Relaxed structures: RuIrCo3

Films of RuIrCo3 with (010) faces were cut to different thicknesses. Each has the bulk's composition, and bare surfaces. Indices refer to the conventional cell of the ordered crystal (Imm2). The in-plane lattice was held at the bulk's, and all atoms relaxed.

The (010) surface of RuIrCo3 (Imm2), 3.5 Å film, spin-polarized, relaxed in PBEsol:
10
Lattice="12.6917 0 0 0 2.5739 0 0 0 14.7709" pbc="T T F"
Co 1.314 1.287 6.556
Ru 3.795 1.287 6.551
Ir 6.374 1.287 6.588
Co 8.866 1.287 6.638
Co 11.38 1.287 6.593
Co 2.52 0 8.133
Ir 0.029 0 8.183
Co 5.035 0 8.178
Co 7.66 0 8.215
Ru 10.14 0 8.22

The (010) surface of RuIrCo3 (Imm2), 5.3 Å film, spin-polarized, relaxed in PBEsol:
15
Lattice="12.6917 0 0 0 2.5739 0 0 0 16.5417" pbc="T T F"
Ru 3.801 1.287 6.518
Ir 6.35 1.287 6.506
Co 11.382 1.287 6.521
Co 1.36 1.287 6.585
Co 8.843 1.287 6.589
Ir 0.03 0 8.271
Co 2.582 0 8.271
Co 5.045 0 8.271
Co 7.603 0 8.271
Ru 10.109 0 8.271
Co 1.36 1.287 9.957
Ru 3.801 1.287 10.024
Ir 6.35 1.287 10.036
Co 8.843 1.287 9.953
Co 11.382 1.287 10.021

The (010) surface of RuIrCo3 (Imm2), 7.1 Å film, spin-polarized, relaxed in PBEsol:
20
Lattice="12.6917 0 0 0 2.5739 0 0 0 18.3126" pbc="T T F"
Co 1.373 1.287 6.557
Ru 3.807 1.287 6.57
Ir 6.355 1.287 6.557
Co 8.829 1.287 6.604
Co 11.364 1.287 6.553
Ir 0.033 0 8.175
Co 2.558 0 8.244
Ru 10.114 0 8.224
Co 5.067 0 8.274
Co 7.613 0 8.274
Co 1.267 1.287 10.038
Co 11.413 1.287 10.039
Ru 3.768 1.287 10.088
Ir 6.379 1.287 10.137
Co 8.904 1.287 10.068
Co 2.483 0 11.709
Ru 10.153 0 11.743
Ir 0.009 0 11.756
Co 5.018 0 11.76
Co 7.719 0 11.756
